Magnetic moments of Nb5CrSn5 (Immm)

The starting structure is that of Nb6Sn5 (Immm), with the Nb on one of its sites replaced by Cr.

Method
VASP relaxed the atoms and the lattice in PBE, with PBE PAW potentials (Cr_pv, Nb_pv, Sn_d), a 520 eV cutoff, Gaussian smearing of 0.1 eV and 5×5×5 k-points along the computed cell's own vectors. The spins are collinear and spin–orbit coupling is left out, so no moment has an orbital part. An atom's moment is the part within a sphere round it, so the atoms' moments needn't add up to the cell's. In a test, such moments on V to Ni lay typically 0.2 to 0.4 μB from measured ordered moments. In a test, a search of spin orders like the one below ended with antiparallel spins for three in four known antiferromagnets, and with parallel ones for seven in eight ferromagnets.

Computing times, on virtual CPUs of a shared Intel Xeon server
Method | k-points | Work | Runs | Total CPU time
PBE (VASP) | 5×5×5 | 1 cell of 22 atoms, relaxed | 3 | 8.4 h
A total includes any relaxation, mostly from another method's geometry, and further runs for band edges, spin states, other properties or references, whose cells and meshes can differ.

The PBE formation energy is against the pure elements, each relaxed by the same method, and has no fitted corrections. In a test on known compounds, such values lay typically 0.05 eV per atom from measured enthalpies, and over 0.18 in one case of ten. It doesn't show whether the crystal is stable against other compounds.

Structure
The crystal is orthorhombic, Immm (No. 71), with a = 5.703 Å, b = 9.278 Å, c = 16.895 Å. These and the sites are of the conventional cell, and the computed one has 22 atoms.

Element | Site | Position | Spin moment in PBE (μB)
Cr | 4i | 0, 0, 0.3496 | 2.96
Nb | 4e | 0.2357, 0, 0 | −0.01
Nb | 8k | 1/4, 1/4, 1/4 | −0.07
Nb | 8l | 0, 0.2667, 0.0849 | −0.09
Sn | 4i | 0, 0, 0.1740 | 0.00
Sn | 4j | 0, 1/2, 0.2031 | −0.02
Sn | 4f | 0.2458, 0, 1/2 | −0.05
Sn | 8l | 0, 0.3043, 0.3953 | −0.02

Results
Property | Method and value
Net spin moment of the 22-atom cell | PBE gives 5.18 μB
Formation energy | PBE gives −0.032 eV/atom
Volume | PBE gives 20.32 Å³ per atom

In PBE the state given has parallel spins, and no gap or one of under 0.1 eV. Its spins started with sizes of 3 μB on Cr. The crystal was first relaxed from a start with parallel spins, and one other pattern of signs was then tried at that geometry. The first state is the one given. The other had antiparallel spins that cancel, and lay 38 meV per atom of Cr above it. An order that wasn't tried may lie lower. The relaxation kept the symmetry of the atoms and their starting spins. Any distortions of under 0.02 Å were then averaged out.